Ti3WAlCo (Amm2)

Ti3WAlCo was modelled from Ti3MoAl2 (Cmmm) by replacing 50% of the Al by Co in an ordered pattern, then replacing Mo by W.

How was it computed?
We optimised the atoms and lattice with plane-wave r2SCAN in VASP, keeping the symmetry. For comparison we relaxed it with PBEsol (VASP) and the machine-learned potential PET-OMat-S.

Computing times, on virtual CPUs of a shared Intel Xeon server
Method | k-points | One run
r2SCAN (VASP) | 8×8×6 | not given
r2SCAN (GPAW) | 8×8×6 | 51 min on 8 CPUs
PBEsol (VASP) | 8×8×6 | not given
MS-PBEl (VASP) | 8×8×6 | not given
PET-OMat-S | n/a | under 1 s on 1 CPU
PBEsol+DMFT (w2dynamics) | 8×6×8 | not given
One run is the wall time to compute the 12-atom cell from scratch, at fixed geometry with those k-points, plus any analysis of its bands, orbitals and charges, which differs between methods. DMFT's k-points and times are for primitive cells, which can have fewer atoms, and one run covers its bands and all the iterations of its loop.

r2SCAN tends to overstate a metal's moments. The spins were started parallel, and another order may lie lower.

Where are the atoms?
The crystal is orthorhombic (Amm2). Its primitive cell in POSCAR format:
Ti3WAlCo
1.0
6.6718 0 2.2358
-6.6718 0 2.2358
0 -6.1544 0
Co Al Ti W
2 2 6 2
Direct
0.4994 0.5006 0
0.8328 0.1672 0.5
0.5022 0.4978 0.5
0.1657 0.8343 0.5
0.9951 0.0049 0.2375
0.9951 0.0049 0.7625
0.6705 0.3295 0.24
0.3349 0.6651 0.756
0.3349 0.6651 0.244
0.6705 0.3295 0.76
0.8342 0.1658 0
0.1647 0.8353 0

What is known of its stability?
At 0 K, PET-OMat-S finds no imaginary vibration in a supercell of 24 atoms.

What does the calculation predict?
Property | Method and value
Formation energy (eV/atom) | r2SCAN gives −0.255, PBEsol gives −0.248, PET-OMat-S gives −0.247
Spin moment per atom (μB) | r2SCAN gives 0.12, PBEsol gives 0.03
Volume per atom (Å³) | r2SCAN gives 15.30, PBEsol gives 14.70, PET-OMat-S gives 15.24
Bulk modulus (GPa) | PET-OMat-S gives 139

It has no band gap in r2SCAN. Dynamical mean-field theory (PBEsol+DMFT in w2dynamics; U = 7.3 eV and J = 0.88 eV on Co d; U = 3.7 eV and J = 0.57 eV on Ti d) describes the paramagnet at 600 K. Such results depend on U and J. The paramagnet is a Fermi liquid. It has a mass enhancement of 1.5 and no large unscreened d moment.